Relaxed structures: TaGe2

Films of TaGe2 with (11-20) faces were cut to different thicknesses. Each has the bulk's composition, and bare surfaces. The in-plane lattice was held at the bulk's, and all atoms relaxed.

The (11-20) surface of TaGe2 (P6222), 4.1 Å film, relaxed in r2SCAN:
15
Lattice="6.7417 0 0 0 8.6104 0 0 0 15.51" pbc="T T F"
Ge 6.692 0.61 6.381
Ge 2.297 8.001 6.381
Ge 6.589 3.794 6.497
Ge 2.4 4.817 6.497
Ta 2.055 2.155 6.822
Ta 0.192 6.456 6.822
Ta 4.494 0 7.755
Ge 4.494 2.572 7.755
Ge 4.494 6.038 7.755
Ta 0.192 2.155 8.688
Ta 2.055 6.456 8.688
Ge 2.4 3.794 9.013
Ge 6.589 4.817 9.013
Ge 2.297 0.61 9.129
Ge 6.692 8.001 9.129

The (11-20) surface of TaGe2 (P6222), 4.1 Å film, relaxed in PBEsol:
15
Lattice="6.7299 0 0 0 8.5595 0 0 0 15.51" pbc="T T F"
Ge 6.674 0.611 6.399
Ge 2.299 7.949 6.399
Ge 6.582 3.769 6.492
Ge 2.391 4.791 6.492
Ta 2.057 2.14 6.827
Ta 0.186 6.419 6.827
Ta 4.487 0 7.755
Ge 4.487 2.578 7.755
Ge 4.487 5.981 7.755
Ta 0.186 2.14 8.684
Ta 2.057 6.419 8.684
Ge 2.391 3.769 9.018
Ge 6.582 4.791 9.018
Ge 2.299 0.611 9.111
Ge 6.674 7.949 9.111

The (11-20) surface of TaGe2 (P6222), 6.6 Å film, relaxed in r2SCAN:
24
Lattice="6.7417 0 0 0 8.6104 0 0 0 17.9809" pbc="T T F"
Ge 6.702 0.683 6.44
Ge 2.287 7.927 6.44
Ge 6.689 3.718 6.462
Ge 2.3 4.893 6.462
Ta 2.085 2.134 6.76
Ta 0.162 6.477 6.76
Ge 4.536 2.725 7.636
Ge 4.453 5.885 7.636
Ta 4.494 0 7.838
Ge 2.267 3.672 8.913
Ge 6.722 4.939 8.913
Ta 0.089 2.153 8.99
Ta 2.158 6.458 8.99
Ge 2.267 0.634 9.067
Ge 6.722 7.977 9.067
Ta 4.494 4.305 10.143
Ge 4.536 1.58 10.344
Ge 4.453 7.03 10.344
Ta 2.085 2.171 11.221
Ta 0.162 6.439 11.221
Ge 6.689 0.588 11.519
Ge 6.702 3.622 11.54
Ge 2.287 4.989 11.54
Ge 2.3 8.023 11.519

The (11-20) surface of TaGe2 (P6222), 6.6 Å film, relaxed in PBEsol:
24
Lattice="6.7299 0 0 0 8.5595 0 0 0 17.9809" pbc="T T F"
Ge 6.68 0.697 6.465
Ge 6.682 3.693 6.477
Ge 2.291 4.867 6.477
Ge 2.294 7.862 6.465
Ta 2.094 2.112 6.771
Ta 0.149 6.447 6.771
Ge 4.525 2.731 7.652
Ge 4.448 5.829 7.652
Ta 4.487 0 7.845
Ge 2.26 3.643 8.924
Ge 6.713 4.917 8.924
Ta 0.084 2.14 8.99
Ta 2.159 6.42 8.99
Ge 2.26 0.637 9.057
Ge 6.713 7.923 9.057
Ta 4.487 4.28 10.136
Ge 4.525 1.549 10.329
Ge 4.448 7.01 10.329
Ta 2.094 2.168 11.21
Ta 0.149 6.392 11.21
Ge 6.682 0.587 11.504
Ge 6.68 3.583 11.516
Ge 2.294 4.977 11.516
Ge 2.291 7.972 11.504

The (11-20) surface of TaGe2 (P6222), 9.1 Å film, relaxed in r2SCAN:
33
Lattice="6.7417 0 0 0 8.6104 0 0 0 20.4518" pbc="T T F"
Ge 6.713 0.668 6.446
Ge 2.276 7.942 6.446
Ge 6.697 3.716 6.453
Ge 2.292 4.894 6.453
Ta 2.077 2.143 6.776
Ta 0.17 6.467 6.776
Ge 4.561 2.717 7.49
Ge 4.428 5.894 7.49
Ta 4.494 0 7.775
Ta 0.06 2.139 8.941
Ge 2.286 3.664 8.939
Ge 6.703 4.946 8.939
Ta 2.187 6.471 8.941
Ge 2.264 0.663 9.037
Ge 6.725 7.948 9.037
Ge 4.494 1.488 10.226
Ta 4.494 4.305 10.226
Ge 4.494 7.122 10.226
Ge 6.725 0.663 11.415
Ge 2.264 7.948 11.415
Ta 2.187 2.139 11.511
Ge 6.703 3.664 11.513
Ge 2.286 4.946 11.513
Ta 0.06 6.471 11.511
Ta 4.494 0 12.677
Ge 4.428 2.717 12.962
Ge 4.561 5.894 12.962
Ta 0.17 2.143 13.676
Ta 2.077 6.467 13.676
Ge 2.276 0.668 14.005
Ge 2.292 3.716 13.999
Ge 6.697 4.894 13.999
Ge 6.713 7.942 14.005

The (11-20) surface of TaGe2 (P6222), 9.1 Å film, relaxed in PBEsol:
33
Lattice="6.7299 0 0 0 8.5595 0 0 0 20.4518" pbc="T T F"
Ge 6.695 0.68 6.474
Ge 6.693 3.692 6.483
Ge 2.28 4.868 6.483
Ge 2.278 7.879 6.474
Ta 2.086 2.124 6.789
Ta 0.157 6.436 6.789
Ge 4.545 2.728 7.537
Ge 4.428 5.832 7.537
Ta 4.487 0 7.789
Ge 2.257 0.661 9.039
Ta 0.055 2.128 8.957
Ge 2.276 3.629 8.961
Ge 6.698 4.931 8.961
Ta 2.189 6.431 8.957
Ge 6.716 7.898 9.039
Ge 4.487 1.472 10.226
Ta 4.487 4.28 10.226
Ge 4.487 7.087 10.226
Ge 6.716 0.661 11.413
Ge 2.257 7.898 11.413
Ta 2.189 2.128 11.495
Ge 6.698 3.629 11.491
Ge 2.276 4.931 11.491
Ta 0.055 6.431 11.495
Ta 4.487 0 12.663
Ge 4.428 2.728 12.915
Ge 4.545 5.832 12.915
Ta 0.157 2.124 13.663
Ta 2.086 6.436 13.663
Ge 2.278 0.68 13.978
Ge 2.28 3.692 13.969
Ge 6.693 4.868 13.969
Ge 6.695 7.879 13.978
